Crystal record: WRu3C2N2 (P2/m)

WRu3C2N2 was built from WMo3C2N2 (P2/m; itself made from MoN by substitution) by replacing Mo by Ru.

VASP relaxed the cell in PBE, with PBE PAW potentials (C, N, Ru_pv, W_sv), a 520 eV cutoff, Gaussian smearing of 0.1 eV. A copy was also relaxed with the machine-learned potential SevenNet-l3i5.

Computing times, on virtual CPUs of a shared server
Method | k-points | One run
PBE (VASP) | 8×14×7 | 2.9 min on 4 CPUs
rSCAN (VASP) | 8×14×7 | 2.2 min on 16 CPUs
SevenNet-l3i5 | n/a | 1.4 s on 1 CPU
One run is the wall time to compute the 8-atom cell from scratch, at fixed geometry with those k-points, plus any analysis of its bands, orbitals and charges, which differs between methods.

A machine-learned potential finds that this structure, once disturbed, distorts and gains at least 10 meV per atom. The density of states is a broadened average over interpolated bands, and can be 20% or more from the value at the Fermi level itself. The formation energy's elemental references include diamond-cubic C.

data_WRu3C2N2
_symmetry_space_group_name_H-M 'P2/m'
_symmetry_Int_Tables_number 10
_cell_length_a 5.055
_cell_length_b 2.889
_cell_length_c 5.501
_cell_angle_alpha 90
_cell_angle_beta 90.29
_cell_angle_gamma 90
loop_
_atom_site_label
_atom_site_fract_x
_atom_site_fract_y
_atom_site_fract_z
C1 0.3299 0 0.2453
N1 0.1592 0.5 0.744
Ru1 0 0 0
Ru2 0.5 0.5 0
Ru3 0.5 0.5 0.5
W1 0 0 0.5

At 0 K, SevenNet-l3i5 finds it unstable, with imaginary vibration at the zone centre (down to 136i cm⁻¹). In PBE it is unstable against its elements.

Formation energy (eV/atom): PBE gives 0.418, SevenNet-l3i5 gives 0.375
Volume per atom (Å³): PBE gives 10.04, SevenNet-l3i5 gives 10.02
Bulk modulus (GPa): SevenNet-l3i5 gives 333
Density of states at E_F (states/eV per atom): PBE gives 0.77

It has no band gap in PBE, and the states at the Fermi level are mainly Ru d. Local-orbital LDA in the program SIESTA disagrees on the formation energy, giving 0.117 eV/atom.